Relaxed structures: GeSi2C2Sn

In GeSi2C2Sn, one C atom in 8 (next to 4 Si) was replaced by B or N. All runs used one cell of 24 atoms, in which the atoms and the lattice relaxed.

GeSi2C2Sn (Pmm2), relaxed in r2SCAN (VASP):
{"group": "Pmm2", "cell": {"a": 3.146, "b": 11.506, "c": 4.905}, "sites": [["C", "1a", 0, 0, 0.0047], ["C", "1d", 0.5, 0.5, 0.5068], ["C", "2h", 0.5, 0.1206, 0.5071], ["Ge", "2g", 0, 0.3132, 0.9236], ["Si", "1b", 0, 0.5, 0.7105], ["Si", "1c", 0.5, 0, 0.2377], ["Si", "2g", 0, 0.1211, 0.7278], ["Sn", "2h", 0.5, 0.3127, 0.3615]]}

GeSi2C2Sn (Pmm2), relaxed in PBEsol (VASP):
{"group": "Pmm2", "cell": {"a": 3.132, "b": 11.518, "c": 4.9}, "sites": [["C", "1a", 0, 0, 0.0043], ["C", "1d", 0.5, 0.5, 0.5047], ["C", "2h", 0.5, 0.1201, 0.5058], ["Ge", "2g", 0, 0.3126, 0.9226], ["Si", "1b", 0, 0.5, 0.7112], ["Si", "1c", 0.5, 0, 0.2363], ["Si", "2g", 0, 0.1203, 0.7272], ["Sn", "2h", 0.5, 0.3122, 0.366]]}

GeSi2C2Sn (Pmm2), relaxed in SOGGA (VASP):
{"group": "Pmm2", "cell": {"a": 3.118, "b": 11.486, "c": 4.885}, "sites": [["C", "1a", 0, 0, 0.0037], ["C", "1d", 0.5, 0.5, 0.5033], ["C", "2h", 0.5, 0.1204, 0.5046], ["Ge", "2g", 0, 0.3124, 0.9228], ["Si", "1b", 0, 0.5, 0.7122], ["Si", "1c", 0.5, 0, 0.2355], ["Si", "2g", 0, 0.1202, 0.727], ["Sn", "2h", 0.5, 0.3122, 0.3683]]}

B substituting for C (next to 4 Si) in GeSi2C2Sn (Pmm2), 1 in 8, relaxed in r2SCAN (VASP):
{"group": "Amm2", "cell": {"a": 11.368, "b": 6.364, "c": 10.002}, "sites": [["B", "2a", 0, 0, 0.9949], ["C", "2a", 0, 0, 0.4961], ["C", "4e", 0.5, 0.2496, 0.7435], ["C", "8f", 0.1242, 0.2492, 0.245], ["Ge", "4c", 0.3139, 0, 0.5352], ["Ge", "4c", 0.3153, 0, 0.0391], ["Si", "2b", 0.5, 0, 0.1455], ["Si", "2b", 0.5, 0, 0.6445], ["Si", "4c", 0.121, 0, 0.6358], ["Si", "4c", 0.1223, 0, 0.1369], ["Si", "4d", 0, 0.2481, 0.3801], ["Sn", "8f", 0.312, 0.2465, 0.8244]]}

B substituting for C (next to 4 Si) in GeSi2C2Sn (Pmm2), 1 in 8, relaxed in PBEsol (VASP):
{"group": "Amm2", "cell": {"a": 11.394, "b": 6.324, "c": 9.987}, "sites": [["B", "2a", 0, 0, 0.995], ["C", "2a", 0, 0, 0.4962], ["C", "4e", 0.5, 0.2497, 0.745], ["C", "8f", 0.1234, 0.2492, 0.2456], ["Ge", "4c", 0.3131, 0, 0.5366], ["Ge", "4c", 0.3144, 0, 0.0398], ["Si", "2b", 0.5, 0, 0.1449], ["Si", "2b", 0.5, 0, 0.6443], ["Si", "4c", 0.1197, 0, 0.6363], ["Si", "4c", 0.1213, 0, 0.1371], ["Si", "4d", 0, 0.2477, 0.3805], ["Sn", "8f", 0.3117, 0.2473, 0.8217]]}

B substituting for C (next to 4 Si) in GeSi2C2Sn (Pmm2), 1 in 8, relaxed in SOGGA (VASP):
{"group": "Amm2", "cell": {"a": 11.366, "b": 6.296, "c": 9.957}, "sites": [["B", "2a", 0, 0, 0.9951], ["C", "2a", 0, 0, 0.4964], ["C", "4e", 0.5, 0.2497, 0.7457], ["C", "8f", 0.1236, 0.2492, 0.2461], ["Ge", "4c", 0.3129, 0, 0.5368], ["Ge", "4c", 0.3142, 0, 0.0397], ["Si", "2b", 0.5, 0, 0.1446], ["Si", "2b", 0.5, 0, 0.6441], ["Si", "4c", 0.1195, 0, 0.6364], ["Si", "4c", 0.1211, 0, 0.1372], ["Si", "4d", 0, 0.2475, 0.3806], ["Sn", "8f", 0.3116, 0.2475, 0.8206]]}

N substituting for C (next to 4 Si) in GeSi2C2Sn (Pmm2), 1 in 8, relaxed in r2SCAN (VASP):
{"group": "Amm2", "cell": {"a": 11.814, "b": 6.244, "c": 9.605}, "sites": [["C", "2a", 0, 0, 0.4983], ["C", "4e", 0.5, 0.2499, 0.2486], ["C", "8f", 0.118, 0.2486, 0.7475], ["Ge", "4c", 0.3114, 0, 0.0409], ["Ge", "4c", 0.3119, 0, 0.542], ["N", "2a", 0, 0, 0.9985], ["Si", "2b", 0.5, 0, 0.1447], ["Si", "2b", 0.5, 0, 0.6444], ["Si", "4c", 0.1207, 0, 0.6353], ["Si", "4c", 0.1221, 0, 0.139], ["Si", "4d", 0, 0.2469, 0.3783], ["Sn", "8f", 0.3136, 0.249, 0.3139]]}

N substituting for C (next to 4 Si) in GeSi2C2Sn (Pmm2), 1 in 8, relaxed in PBEsol (VASP):
{"group": "Amm2", "cell": {"a": 11.801, "b": 6.224, "c": 9.607}, "sites": [["C", "2a", 0, 0, 0.4988], ["C", "4e", 0.5, 0.25, 0.7494], ["C", "8f", 0.1181, 0.2485, 0.7483], ["Ge", "4c", 0.311, 0, 0.0408], ["Ge", "4c", 0.3116, 0, 0.5415], ["N", "2a", 0, 0, 0.9991], ["Si", "2b", 0.5, 0, 0.1442], ["Si", "2b", 0.5, 0, 0.6437], ["Si", "4c", 0.1202, 0, 0.6356], ["Si", "4c", 0.1213, 0, 0.1393], ["Si", "4d", 0, 0.2472, 0.3793], ["Sn", "8f", 0.3131, 0.2493, 0.3123]]}

N substituting for C (next to 4 Si) in GeSi2C2Sn (Pmm2), 1 in 8, relaxed in SOGGA (VASP):
{"group": "Amm2", "cell": {"a": 11.753, "b": 6.198, "c": 9.581}, "sites": [["C", "2a", 0, 0, 0.4993], ["C", "4e", 0.5, 0.25, 0.75], ["C", "8f", 0.1186, 0.2484, 0.7492], ["Ge", "4c", 0.3109, 0, 0.0404], ["Ge", "4c", 0.3115, 0, 0.5409], ["N", "2a", 0, 0, 0.9998], ["Si", "2b", 0.5, 0, 0.1433], ["Si", "2b", 0.5, 0, 0.6429], ["Si", "4c", 0.1204, 0, 0.6358], ["Si", "4c", 0.1212, 0, 0.1395], ["Si", "4d", 0, 0.2473, 0.3799], ["Sn", "8f", 0.3131, 0.2494, 0.3113]]}
